Relaxed structures: C16H11ClO

A uniaxial stress strained C16H11ClO along [010]. Positive strain is tensile. The atoms and the rest of the lattice relaxed, so that the only stress is the imposed one.

C16H11ClO (P1), +0.75% uniaxial strain along [010], relaxed in rVV10:
29
Lattice="-0.9008 -0.0003 3.7192 6.4556 0.0097 -0.0365 -0.3807 11.989 -1.3378" pbc="T T T"
H -0.032 9.968 -0.685
C 1.768 8.751 -0.635
H 3.684 7.766 -0.477
C 0.101 4.002 -0.329
C 0.996 9.878 -0.333
C 3.103 8.647 -0.204
C 3.369 2.08 -0.093
C 2.344 3.108 0.02
C 0.468 5.177 0.332
H 4.316 2.305 0.41
C 1.576 10.905 0.411
Cl 5.725 6.447 0.509
C 3.685 9.666 0.549
C 2.679 4.315 0.677
C 1.76 5.35 0.836
H 4.72 9.604 0.888
C 2.906 10.791 0.853
H 3.69 4.449 1.061
H 1.001 0.819 1.337
H 2.039 6.273 1.341
C 3.266 11.989 1.639
C 1.335 0.217 2.197
H 0.43 7.945 2.495
H -0.194 2.067 2.735
H 0.425 0.034 2.793
C 2.437 0.886 2.984
H 4.643 3.898 2.971
C 0.128 2.977 3.234
O 4.732 0.234 3.529

C16H11ClO (P1), +0.75% uniaxial strain along [010], relaxed in r2SCAN+rVV10:
29
Lattice="-0.8797 0.014 3.6887 6.4664 0.004 0.0032 -0.3996 11.9509 -1.2876" pbc="T T T"
C 1.782 8.742 -0.572
H -0.009 9.952 -0.639
H 3.684 7.763 -0.397
C 0.109 3.98 -0.324
C 1.011 9.862 -0.281
C 3.353 2.063 -0.069
C 3.105 8.639 -0.13
C 2.336 3.088 0.035
C 0.476 5.149 0.333
H 4.292 2.281 0.441
Cl 5.757 6.403 0.546
C 1.581 10.884 0.463
C 3.675 9.653 0.623
C 2.67 4.289 0.685
C 1.759 5.321 0.837
C 2.897 10.771 0.916
H 4.701 9.593 0.972
H 3.674 4.417 1.072
H 1.033 0.824 1.33
H 2.033 6.239 1.341
C 3.247 11.961 1.703
C 1.355 0.226 2.189
H 0.475 7.954 2.526
H -0.168 2.067 2.719
H 0.445 0.042 2.773
C 2.442 0.89 2.983
H 4.689 3.888 2.986
C 0.151 2.972 3.216
O 4.714 0.241 3.551

C16H11ClO (P1), +1.5% uniaxial strain along [010], relaxed in rVV10:
29
Lattice="-0.9253 0.0017 3.7099 6.5032 0.0116 -0.0678 -0.3728 11.9687 -1.3236" pbc="T T T"
H -0.021 9.931 -0.662
C 1.788 8.726 -0.623
H 3.709 7.752 -0.473
C 0.111 3.986 -0.337
C 1.011 9.849 -0.319
C 3.126 8.631 -0.2
C 3.394 2.088 -0.111
C 2.363 3.109 0.004
C 0.474 5.165 0.318
H 4.344 2.323 0.384
C 1.591 10.882 0.418
Cl 5.771 6.43 0.464
C 3.706 9.657 0.546
C 2.693 4.321 0.653
C 1.766 5.349 0.813
C 2.924 10.779 0.85
H 4.744 9.6 0.878
H 3.706 4.465 1.031
H 0.996 0.81 1.326
H 2.042 6.276 1.314
C 1.338 0.214 2.187
H 0.426 7.918 2.504
H -0.199 2.055 2.724
H 0.432 0.03 2.788
C 3.657 0.015 2.949
H 4.675 3.875 2.93
C 2.441 0.892 2.963
C 0.12 2.968 3.217
O 4.748 0.259 3.485

C16H11ClO (P1), +1.5% uniaxial strain along [010], relaxed in r2SCAN+rVV10:
29
Lattice="-0.9046 0.0177 3.6796 6.514 0.0024 -0.0282 -0.3976 11.9217 -1.2695" pbc="T T T"
C 1.798 8.711 -0.561
H -0.004 9.905 -0.613
H 3.709 7.746 -0.4
C 0.117 3.958 -0.328
C 1.02 9.826 -0.265
C 3.376 2.066 -0.08
C 3.126 8.619 -0.131
C 2.352 3.084 0.025
C 0.478 5.131 0.322
H 4.316 2.293 0.423
Cl 5.799 6.378 0.502
C 1.59 10.853 0.472
C 3.695 9.64 0.614
C 2.679 4.289 0.67
C 1.76 5.314 0.822
C 2.911 10.752 0.912
H 4.725 9.588 0.953
H 3.685 4.427 1.052
H 1.029 0.816 1.32
H 2.03 6.236 1.322
C 1.358 0.223 2.179
H 0.466 7.922 2.535
H -0.173 2.053 2.708
H 0.451 0.036 2.767
H 4.719 3.858 2.946
C 3.657 0.025 2.964
C 2.446 0.895 2.965
C 0.141 2.961 3.201
O 4.728 0.264 3.512

C16H11ClO (P1), +2.25% uniaxial strain along [010], relaxed in r2SCAN+D3(BJ):
29
Lattice="-0.9431 0.0101 3.6969 6.575 0.0228 -0.0813 -0.3522 11.9123 -1.2847" pbc="T T T"
C 1.844 8.703 -0.579
H 0.035 9.882 -0.606
H 3.762 7.753 -0.442
C 0.14 3.945 -0.33
C 1.063 9.812 -0.274
C 3.177 8.621 -0.167
C 3.416 2.082 -0.114
C 2.385 3.091 0.002
C 0.498 5.125 0.31
H 4.359 2.318 0.375
Cl 5.876 6.386 0.437
C 1.636 10.845 0.453
C 2.709 4.3 0.639
C 3.75 9.647 0.567
C 1.784 5.318 0.796
H 4.784 9.604 0.891
C 2.964 10.755 0.874
H 3.717 4.448 1.01
H 1.014 0.809 1.324
H 2.053 6.244 1.287
C 1.356 0.221 2.181
H 0.472 7.903 2.543
H -0.182 2.037 2.728
H 0.459 0.032 2.779
C 3.669 0.043 2.931
H 4.762 3.847 2.921
C 2.449 0.903 2.951
C 0.131 2.948 3.213
O 4.746 0.295 3.457

C16H11ClO (P1), +2.25% uniaxial strain along [010], relaxed in rVV10:
29
Lattice="-0.9536 0.0067 3.7016 6.5511 0.022 -0.1063 -0.3477 11.9298 -1.2954" pbc="T T T"
C 1.818 8.694 -0.612
H -0.001 9.882 -0.624
H 3.751 7.738 -0.494
C 0.123 3.964 -0.324
C 1.037 9.811 -0.297
C 3.164 8.611 -0.211
C 3.423 2.093 -0.124
C 2.385 3.106 0
C 0.483 5.148 0.323
H 4.376 2.335 0.361
Cl 5.821 6.418 0.431
C 1.618 10.849 0.43
C 3.747 9.642 0.525
C 2.711 4.322 0.643
C 1.778 5.344 0.808
H 4.791 9.597 0.839
C 2.959 10.757 0.842
H 3.726 4.475 1.011
H 0.983 0.809 1.32
H 2.051 6.274 1.303
C 1.337 0.216 2.178
H 0.426 7.887 2.514
H -0.206 2.042 2.728
H 0.438 0.027 2.788
C 3.668 0.034 2.909
C 2.445 0.902 2.942
H 4.705 3.859 2.905
C 0.111 2.958 3.216
O 4.764 0.287 3.43

C16H11ClO (P1), +2.25% uniaxial strain along [010], relaxed in r2SCAN+rVV10:
29
Lattice="-0.9281 0.021 3.6717 6.5615 0.0074 -0.0574 -0.3835 11.8901 -1.2501" pbc="T T T"
H 0.013 9.862 -0.586
C 1.823 8.68 -0.55
H 3.741 7.728 -0.405
C 0.128 3.939 -0.325
C 1.041 9.791 -0.249
C 3.402 2.071 -0.093
C 3.155 8.598 -0.132
C 2.371 3.082 0.017
C 0.484 5.117 0.32
H 4.344 2.305 0.404
Cl 5.846 6.362 0.47
C 1.611 10.824 0.48
C 3.725 9.624 0.605
C 2.694 4.29 0.658
C 1.768 5.309 0.813
H 4.759 9.58 0.933
C 2.937 10.732 0.908
H 3.7 4.436 1.034
H 1.026 0.813 1.31
H 2.035 6.235 1.309
C 1.362 0.223 2.169
H 0.466 7.89 2.545
H -0.176 2.041 2.703
H 0.458 0.034 2.762
C 3.669 0.04 2.934
C 2.451 0.902 2.946
H 4.753 3.839 2.918
C 0.135 2.952 3.194
O 4.744 0.288 3.47

C16H11ClO (P1), +2.25% uniaxial strain along [010], other dimensions held, relaxed in r2SCAN+D3(BJ):
29
Lattice="-0.8858 -0.0037 3.7218 6.5767 0.0073 0.018 -0.4057 12.0026 -1.3573" pbc="T T T"
H 0.04 9.973 -0.669
C 1.837 8.777 -0.595
H 3.743 7.808 -0.407
C 0.132 3.976 -0.344
C 1.06 9.895 -0.311
C 3.16 8.684 -0.152
C 3.391 2.085 -0.088
C 2.365 3.101 0.018
C 0.49 5.149 0.31
H 4.329 2.313 0.415
C 1.625 10.924 0.427
Cl 5.876 6.402 0.534
C 3.726 9.708 0.591
C 2.69 4.304 0.668
C 1.771 5.328 0.816
H 4.751 9.656 0.939
C 2.943 10.823 0.877
H 3.692 4.44 1.057
H 2.038 6.248 1.319
H 1.068 0.803 1.357
C 1.397 0.213 2.218
H 0.527 7.966 2.544
H -0.137 2.052 2.737
H 0.493 0.027 2.807
C 3.697 0.021 3.01
C 2.483 0.891 3.002
H 4.82 3.861 3.011
C 0.176 2.958 3.232
O 4.766 0.264 3.558

C16H11ClO (P1), +2.25% uniaxial strain along [010], other dimensions held, relaxed in rVV10:
29
Lattice="-0.8936 -0.0084 3.7281 6.5524 -0.0011 -0.0015 -0.4156 12.0236 -1.3762" pbc="T T T"
H -0.003 9.97 -0.696
C 1.806 8.766 -0.631
H 3.726 7.791 -0.452
C 0.113 3.997 -0.351
C 1.026 9.891 -0.34
C 3.139 8.672 -0.192
C 3.392 2.093 -0.095
C 2.36 3.114 0.013
C 0.47 5.173 0.314
H 4.338 2.328 0.407
C 1.597 10.926 0.401
Cl 5.817 6.428 0.521
C 3.712 9.702 0.555
C 2.684 4.323 0.673
C 1.758 5.352 0.826
C 2.926 10.824 0.847
H 4.746 9.648 0.899
H 3.692 4.461 1.066
H 2.028 6.276 1.335
H 1.042 0.796 1.35
C 1.38 0.203 2.215
H 0.481 7.945 2.513
H -0.161 2.058 2.726
H 0.471 0.019 2.813
C 3.695 0.008 3.001
C 2.478 0.886 2.999
H 4.762 3.868 2.985
C 0.154 2.968 3.228
O 4.779 0.25 3.55

C16H11ClO (P1), +2.25% uniaxial strain along [010], other dimensions held, relaxed in r2SCAN+rVV10:
29
Lattice="-0.8768 0.0062 3.6977 6.5636 -0.0009 0.0307 -0.4226 11.9807 -1.3216" pbc="T T T"
C 1.825 8.757 -0.57
H 0.026 9.953 -0.647
H 3.733 7.788 -0.381
C 0.124 3.973 -0.338
C 1.047 9.875 -0.287
C 3.38 2.076 -0.071
C 3.148 8.664 -0.125
C 2.355 3.094 0.031
C 0.481 5.144 0.319
H 4.318 2.304 0.436
C 1.61 10.904 0.452
Cl 5.853 6.389 0.556
C 3.712 9.688 0.62
C 2.679 4.297 0.682
C 1.76 5.323 0.83
C 2.927 10.803 0.905
H 4.738 9.637 0.971
H 3.681 4.431 1.076
H 1.071 0.806 1.343
H 2.027 6.243 1.336
C 1.398 0.215 2.205
H 0.525 7.954 2.544
H -0.137 2.057 2.717
H 0.49 0.029 2.791
C 3.695 0.021 3.005
C 2.482 0.892 2.994
H 4.806 3.861 3.002
C 0.175 2.963 3.215
O 4.762 0.262 3.559
